Magnetic moments of NaCuNiO2 (Pnma)

The starting structure is that of LiCu2O2 (Pnma), with the Cu on one of its sites replaced by Ni, and Li replaced by Na.

Method
VASP relaxed the atoms and the lattice in PBE+U, with PBE PAW potentials (O, Na_pv, Ni_pv, Cu), a 520 eV cutoff, Gaussian smearing of 0.05 eV, U = 6.2 eV on Ni d and 4×8×2 k-points along the computed cell's own vectors. r2SCAN was run once at that geometry, with no U, from the same starting spins. The spins are collinear and spin–orbit coupling is left out, so no moment has an orbital part. An atom's moment is the part within a sphere round it, so the atoms' moments needn't add up to the cell's. In a test, such moments on V to Ni lay typically 0.2 to 0.4 μB from measured ordered moments. In a test, a search of spin orders like the one below ended with antiparallel spins for three in four known antiferromagnets, and with parallel ones for seven in eight ferromagnets.

Computing times, on virtual CPUs of a shared server
Method | k-points | Work | Runs | Total CPU time
PBE+U (VASP) | 4×8×2 | 1 cell of 20 atoms, relaxed | 6 | 10 h
r2SCAN (VASP) | 4×8×2 | 1 cell of 20 atoms, fixed geometry | 1 | 96 min
A total includes any relaxation, mostly from another method's geometry, and further runs for band edges, spin states, other properties or references, whose cells and meshes can differ.

In a metal, r2SCAN tends to overstate moments. The PBE+U formation energy is against the pure elements, each relaxed by the same method but with no U on Ni. It includes the fitted corrections of Wang et al. (2021) that the Materials Project uses: −0.687 eV for each O and −2.541 eV for each Ni. In a test on known compounds, such values lay typically 0.05 eV per atom from measured enthalpies, and over 0.18 in one case of ten. It doesn't show whether the crystal is stable against other compounds.

Results
Property | Method and value
Net spin moment of the 20-atom cell | PBE+U gives 8.00 μB, r2SCAN gives 8.01 μB
Formation energy | PBE+U gives −0.940 eV/atom
Volume | PBE+U gives 12.60 Å³ per atom

In PBE+U the state given has parallel spins, and no gap or one of under 0.1 eV. Its spins started with sizes of 3 μB on Ni and 1 μB on Cu. The crystal was first relaxed from a start with parallel spins, and two other patterns of signs were then tried at that geometry. The first state is the one given. The nearest other had antiparallel spins that cancel, and lay within 1 meV per atom of Cu or Ni of it, above or below. So small a difference leaves the true order open. The relaxation kept the symmetry of the atoms and their starting spins. Any distortions of under 0.02 Å were then averaged out.

Structure
The crystal is orthorhombic (Pnma). Its 20-atom cell in JSON:
{"lattice_angstrom": [[6.1679, 0.0, 0.0], [0.0, 3.0272, 0.0], [0.0, 0.0, 13.5015]], "species": ["O", "O", "O", "O", "O", "O", "O", "O", "Na", "Na", "Na", "Na", "Ni", "Ni", "Ni", "Ni", "Cu", "Cu", "Cu", "Cu"], "fractional": [[0.4406, 0.75, 0.6242], [0.0594, 0.25, 0.1242], [0.9406, 0.75, 0.8758], [0.6238, 0.25, 0.1054], [0.3762, 0.75, 0.8946], [0.1238, 0.25, 0.3946], [0.5594, 0.25, 0.3758], [0.8762, 0.75, 0.6054], [0.8275, 0.75, 0.4289], [0.1725, 0.25, 0.5711], [0.3275, 0.75, 0.0711], [0.6725, 0.25, 0.9289], [0.588, 0.25, 0.241], [0.412, 0.75, 0.759], [0.088, 0.25, 0.259], [0.912, 0.75, 0.741], [0.6554, 0.25, 0.6205], [0.1554, 0.25, 0.8795], [0.8446, 0.75, 0.1205], [0.3446, 0.75, 0.3795]]}

Spin moments in μB, in the same order of atoms:
PBE+U: 0.17 0.17 0.17 0.16 0.16 0.16 0.17 0.16 0.00 0.00 0.00 0.00 1.27 1.27 1.27 1.27 0.42 0.42 0.42 0.42
r2SCAN: 0.23 0.23 0.23 0.21 0.21 0.21 0.23 0.21 0.00 0.00 0.00 0.00 1.09 1.09 1.09 1.09 0.48 0.48 0.48 0.48